Ca4Mn6WO16 (Fmm2)

The starting structure is that of Sr4Al6WO16 (I-43m), with Al replaced by Mn, and Sr replaced by Ca.

VASP relaxed the atoms and the lattice in PBE+U, with PBE PAW potentials (O, Ca_pv, Mn_pv, W_sv), a 520 eV cutoff, Gaussian smearing of 0.05 eV, U = 3.9 eV on Mn d, U = 6.2 eV on W d and 3×3×3 k-points along the computed cell's own vectors. r2SCAN was run once at that geometry, with no U, from the same starting spins. The spins are collinear and spin–orbit coupling is left out, so no moment has an orbital part. An atom's moment is the part within a sphere round it, so the atoms' moments needn't add up to the cell's. In a test, such moments on V to Ni lay typically 0.2 to 0.4 μB from measured ordered moments. In a test, a search of spin orders like the one below ended with antiparallel spins for three in four known antiferromagnets, and with parallel ones for seven in eight ferromagnets.

Computing times, on virtual CPUs of a shared Intel Xeon server
Method | k-points | Work | Runs | Total CPU time
PBE+U (VASP) | 3×3×3 | 1 cell of 27 atoms, relaxed | 7 | 3.7 h
r2SCAN (VASP) | 3×3×3 | 1 cell of 27 atoms, fixed geometry | 1 | 1.8 h
A total includes any relaxation, mostly from another method's geometry, and further runs for band edges, spin states, other properties or references, whose cells and meshes can differ.

The relaxed crystal lies within 0.1 Å of the higher symmetry I-43m. In a test of crystals so near a higher symmetry, about one in twenty had stopped over 1 meV per atom short of its minimum. The PBE+U formation energy is against the pure elements, each relaxed by the same method but with no U on Mn or W. It includes the fitted corrections of Wang et al. (2021) that the Materials Project uses: −0.687 eV for each O, −1.668 eV for each Mn and −4.438 eV for each W. In a test on known compounds, such values lay typically 0.05 eV per atom from measured enthalpies, and over 0.18 in one case of ten. It doesn't show whether the crystal is stable against other compounds.

The crystal is orthorhombic (Fmm2). Its 27-atom cell in extended XYZ format, in Å:
27
Lattice="-4.7797 4.7797 4.791 4.7797 -4.7797 4.791 4.7712 4.7712 -4.791" pbc="T T T"
O 4.599 -1.807 1.812
O 0.175 2.961 2.982
O 4.596 1.81 -1.809
O 1.801 1.801 4.972
O 1.798 4.952 1.812
O 1.81 4.596 -1.809
O 2.97 2.97 0.181
O -1.807 4.599 1.812
O -1.807 1.807 4.62
O 2.961 0.175 2.982
O 1.807 -1.807 4.62
O 3.733 3.733 3.739
O 3.741 -3.741 5.815
O -3.741 3.741 5.815
O 1.038 1.038 8.53
O 4.952 1.798 1.812
Ca -2.287 2.287 2.31
Ca 2.304 2.304 -2.304
Ca 2.467 2.467 2.488
Ca 2.287 -2.287 2.31
Mn 4.775 2.388 0.01
Mn -0.004 4.775 2.389
Mn 2.388 4.775 0.01
Mn -0.004 2.383 4.801
Mn 4.775 -0.004 2.389
Mn 2.383 -0.004 4.801
W 0 0 9.568

Spin moments in μB, in the same order of atoms:
PBE+U: 0.00 0.03 0.03 0.00 0.00 −0.03 0.00 0.00 0.00 −0.03 0.00 0.00 0.00 0.00 0.00 0.00 0.00 0.00 0.00 0.00 3.71 3.72 −3.71 3.71 −3.72 −3.71 0.00
r2SCAN: 0.00 0.09 0.09 0.00 0.00 −0.09 0.00 0.00 0.00 −0.09 0.00 0.00 0.00 0.00 0.00 0.00 0.00 0.00 0.00 0.00 3.52 3.54 −3.52 3.52 −3.54 −3.52 0.00

Property | Method and value
Net spin moment of the 27-atom cell | PBE+U gives 0.00 μB, r2SCAN gives 0.00 μB
Formation energy | PBE+U gives −2.353 eV/atom
Volume | PBE+U gives 16.19 Å³ per atom

In PBE+U the state given has antiparallel spins that cancel, and a gap at the computed k-points. Its spins started with sizes of 5 μB on Mn. The crystal was first relaxed from a start with parallel spins, and two other patterns of signs were then tried at that geometry. The lower lay 27 meV per atom of Mn below the first state, so it was relaxed in its turn and is the one given. The first had parallel spins, with a net moment of 24.00 μB for this cell. An order that wasn't tried may lie lower. The relaxation kept the symmetry of the atoms and their starting spins. Any distortions of under 0.02 Å were then averaged out. The crystal started in the space group I-43m and ended in Fmm2. That change may belong to this one state at 0 K, and need not be seen in a sample.